Relaxed structures: AlSb

One point defect at a time was put into strained AlSb: Al vacancy; Sb vacancy. The perfect cell has 36 atoms. Its lattice was held, and the atoms relaxed.

A neutral Al vacancy in AlSb (P3m1), under -0.75% of biaxial strain in the (0001) plane, 36-atom cell, spin-polarized, relaxed in PBEsol (VASP):
{"group": "R3m", "cell": {"a": 12.951, "c": 21.555}, "sites": [["Al", "3a", 0, 0, 0.3884], ["Al", "3a", 0, 0, 0.7207], ["Al", "9b", 0.2097, 0.1048, 0.8901], ["Al", "9b", 0.2217, 0.1108, 0.2191], ["Al", "9b", 0.2219, 0.4437, 0.2216], ["Al", "18c", 0.0065, 0.3385, 0.7217], ["Sb", "3a", 0, 0, 0.2647], ["Sb", "3a", 0, 0, 0.5966], ["Sb", "3a", 0, 0, 0.9497], ["Sb", "9b", 0.1966, 0.0983, 0.0945], ["Sb", "9b", 0.2214, 0.1107, 0.7648], ["Sb", "9b", 0.2217, 0.4435, 0.0974], ["Sb", "18c", 0.0019, 0.3351, 0.5969]]}

A neutral Sb vacancy in AlSb (P3m1), under -0.75% of biaxial strain in the (0001) plane, 36-atom cell, spin-polarized, relaxed in PBEsol (VASP):
{"group": "R3m", "cell": {"a": 12.951, "c": 21.555}, "sites": [["Al", "3a", 0, 0, 0.015], ["Al", "3a", 0, 0, 0.3888], ["Al", "3a", 0, 0, 0.7248], ["Al", "9b", 0.2009, 0.1005, 0.9006], ["Al", "9b", 0.2177, 0.1089, 0.2159], ["Al", "9b", 0.22, 0.11, 0.5555], ["Al", "18c", 0.0025, 0.3348, 0.3903], ["Sb", "3a", 0, 0, 0.2639], ["Sb", "3a", 0, 0, 0.6009], ["Sb", "9b", 0.2086, 0.1043, 0.0881], ["Sb", "9b", 0.2186, 0.1093, 0.7728], ["Sb", "9b", 0.2219, 0.1109, 0.4318], ["Sb", "18c", 0.0036, 0.3341, 0.9315]]}
